Relaxed structures: KSr2RuO5

Films of KSr2RuO5 were cut with (010) or (100) faces. Each has the bulk's composition, and bare surfaces. Indices refer to the conventional cell of the ordered crystal (Immm). The in-plane lattice was held at the bulk's, and all atoms relaxed.

KSr2RuO5 (Immm), spin-polarized, not the ground state, relaxed in PBEsol:
{"group": "Immm", "cell": {"a": 3.855, "b": 6.087, "c": 11.352}, "sites": [["K", "2a", 0, 0, 0], ["O", "2d", 0, 0.5, 0], ["O", "8l", 0, 0.2187, 0.372], ["Ru", "2c", 0, 0, 0.5], ["Sr", "4j", 0, 0.5, 0.2198]]}

The (010) surface of KSr2RuO5 (Immm), 9.1 Å film, spin-polarized, not the ground state, relaxed in r2SCAN:
27
Lattice="11.3645 0 0 0 3.9269 0 0 0 21.7503" pbc="T T F"
O 1.454 1.963 6.597
O 9.911 1.963 6.597
Sr 2.358 0 7.798
Sr 9.006 0 7.798
Ru 0 1.963 7.784
O 0 0 7.996
K 5.682 1.963 8.3
O 1.484 1.963 9.182
O 9.881 1.963 9.182
O 4.252 0 9.477
O 7.113 0 9.477
K 0 0 10.875
Ru 5.682 0 10.875
Sr 3.12 1.963 10.875
O 5.682 1.963 10.875
Sr 8.244 1.963 10.875
O 4.252 0 12.274
O 7.113 0 12.274
O 1.484 1.963 12.569
O 9.881 1.963 12.569
K 5.682 1.963 13.45
O 0 0 13.755
Sr 2.358 0 13.953
Sr 9.006 0 13.953
Ru 0 1.963 13.966
O 1.454 1.963 15.154
O 9.911 1.963 15.154

The (010) surface of KSr2RuO5 (Immm), 9.1 Å film, spin-polarized, not the ground state, relaxed in PBEsol (doubtful):
27
Lattice="11.352 0 0 0 3.8554 0 0 0 21.7503" pbc="T T F"
O 1.484 1.928 6.648
O 9.868 1.928 6.648
Sr 2.381 0 7.845
Sr 8.971 0 7.845
Ru 0 1.928 7.795
O 0 0 7.865
K 5.676 1.928 8.316
O 1.44 1.928 9.212
O 9.912 1.928 9.212
O 4.211 0 9.455
O 7.141 0 9.455
K 0 0 10.875
Ru 5.676 0 10.875
Sr 3.145 1.928 10.875
O 5.676 1.928 10.875
Sr 8.208 1.928 10.875
O 4.211 0 12.296
O 7.141 0 12.296
O 1.44 1.928 12.538
O 9.912 1.928 12.538
K 5.676 1.928 13.434
O 0 0 13.885
Sr 2.381 0 13.905
Sr 8.971 0 13.905
Ru 0 1.928 13.956
O 1.484 1.928 15.102
O 9.868 1.928 15.102

The (100) surface of KSr2RuO5 (Immm), 7.7 Å film, spin-polarized, not the ground state, relaxed in r2SCAN:
36
Lattice="11.3645 0 0 0 6.1255 0 0 0 18.7835" pbc="T T F"
O 5.682 0 6.248
Sr 3.027 0 6.397
Sr 8.337 0 6.397
O 1.403 1.729 6.627
O 9.961 1.729 6.627
O 1.403 4.396 6.627
O 9.961 4.396 6.627
Ru 0 3.063 6.719
K 5.682 3.063 6.789
Ru 5.682 0 8.124
O 4.219 1.326 8.226
O 7.146 1.326 8.226
O 4.219 4.799 8.226
O 7.146 4.799 8.226
K 0 0 8.309
Sr 2.492 3.063 8.473
Sr 8.873 3.063 8.473
O 0 3.063 8.575
O 5.682 0 10.208
Sr 3.191 0 10.311
Sr 8.174 0 10.311
K 5.682 3.063 10.475
O 1.463 1.737 10.557
O 9.901 1.737 10.557
O 1.463 4.389 10.557
O 9.901 4.389 10.557
Ru 0 3.063 10.66
K 0 0 11.994
Ru 5.682 0 12.065
O 4.279 1.333 12.156
O 7.085 1.333 12.156
O 4.279 4.792 12.156
O 7.085 4.792 12.156
Sr 2.655 3.063 12.386
Sr 8.709 3.063 12.386
O 0 3.063 12.536

The (100) surface of KSr2RuO5 (Immm), 7.7 Å film, spin-polarized, not the ground state, relaxed in PBEsol:
36
Lattice="11.352 0 0 0 6.0874 0 0 0 18.7835" pbc="T T F"
O 5.676 0 6.258
Sr 3.038 0 6.436
Sr 8.314 0 6.436
O 1.4 1.714 6.651
O 9.952 1.714 6.651
Ru 0 3.044 6.742
O 1.4 4.373 6.651
O 9.952 4.373 6.651
K 5.676 3.044 6.825
Ru 5.676 0 8.133
O 4.208 1.322 8.231
O 7.144 1.322 8.231
O 4.208 4.766 8.231
O 7.144 4.766 8.231
K 0 0 8.293
Sr 2.481 3.044 8.479
Sr 8.872 3.044 8.479
O 0 3.044 8.595
O 5.676 0 10.189
Sr 3.195 0 10.305
Sr 8.157 0 10.305
K 5.676 3.044 10.49
O 1.468 1.722 10.552
O 9.884 1.722 10.552
O 1.468 4.365 10.552
O 9.884 4.365 10.552
Ru 0 3.044 10.651
K 0 0 11.958
Ru 5.676 0 12.042
O 4.276 1.33 12.133
O 7.076 1.33 12.133
O 4.276 4.758 12.133
O 7.076 4.758 12.133
Sr 2.638 3.044 12.347
Sr 8.714 3.044 12.347
O 0 3.044 12.525
